Relaxed structures: MnCo

In MnCo, every Co atom was replaced by Fe or Ni. Each began in the structure of MnCo, and the atoms and the lattice relaxed within its symmetry.

MnCo (Cmmm), spin-polarized, not the ground state, relaxed in PBEsol (doubtful):
{"group": "Cmmm", "cell": {"a": 3.486, "b": 10.466, "c": 3.429}, "sites": [["Co", "2c", 0, 0.5, 0.5], ["Co", "4i", 0, 0.3358, 0], ["Mn", "2a", 0, 0, 0], ["Mn", "4j", 0, 0.1633, 0.5]]}

MnFe (Cmmm), spin-polarized, relaxed in PBEsol (doubtful):
{"group": "Cmmm", "cell": {"a": 3.468, "b": 10.377, "c": 3.473}, "sites": [["Fe", "2c", 0, 0.5, 0.5], ["Fe", "4i", 0, 0.332, 0], ["Mn", "2a", 0, 0, 0], ["Mn", "4j", 0, 0.1651, 0.5]]}

MnFe (Cmmm), spin-polarized, relaxed in r2SCAN (doubtful):
{"group": "Cmmm", "cell": {"a": 3.455, "b": 11.373, "c": 3.89}, "sites": [["Fe", "2c", 0, 0.5, 0.5], ["Fe", "4i", 0, 0.325, 0], ["Mn", "2a", 0, 0, 0], ["Mn", "4j", 0, 0.1616, 0.5]]}

MnNi (Cmmm), spin-polarized, relaxed in PBEsol (doubtful):
{"group": "Cmmm", "cell": {"a": 3.591, "b": 10.746, "c": 3.449}, "sites": [["Mn", "2a", 0, 0, 0], ["Mn", "4j", 0, 0.1604, 0.5], ["Ni", "2c", 0, 0.5, 0.5], ["Ni", "4i", 0, 0.3343, 0]]}
